Relaxed structures: Si2CN4

Films of Si2CN4 with (100) faces were cut to different thicknesses. Each has the bulk's composition, and bare surfaces. Indices refer to the conventional cell of the ordered crystal (Aea2). The in-plane lattice was held at the bulk's, and all atoms relaxed.

The (100) surface of Si2CN4 (Aea2), 11.0 Å film, relaxed in PBEsol (GPAW):
28
Lattice="7.4163 0.0014 0 -1.6026 4.6033 0 0 0 22.6443" pbc="T T F"
N 3.166 3.238 6.556
N 5.667 1.785 6.838
Si 4.015 1.94 7.029
C -0.678 2.373 6.967
N 0.398 2.889 7.087
Si 1.907 3.551 7.618
N 3.263 0.659 7.897
N 2.213 2.895 9.24
Si 2.438 1.18 9.367
N 0.952 0.356 9.544
C 7.241 0.022 9.848
N 4.526 4.239 10.136
Si 2.874 3.916 10.479
N 3.555 0.776 10.646
N 2.754 3.078 11.999
Si 3.675 1.614 12.166
N 5.327 1.938 12.508
C 6.439 2.324 12.796
N 0.151 2.657 13.1
Si 1.636 3.481 13.278
N 3.014 0.594 13.404
N 2.462 2.961 14.748
Si 2.708 1.249 15.026
N 1.199 0.588 15.558
Si 3.214 4.242 15.615
C 0.123 0.071 15.677
N 4.866 4.087 15.807
N 3.967 0.937 16.088
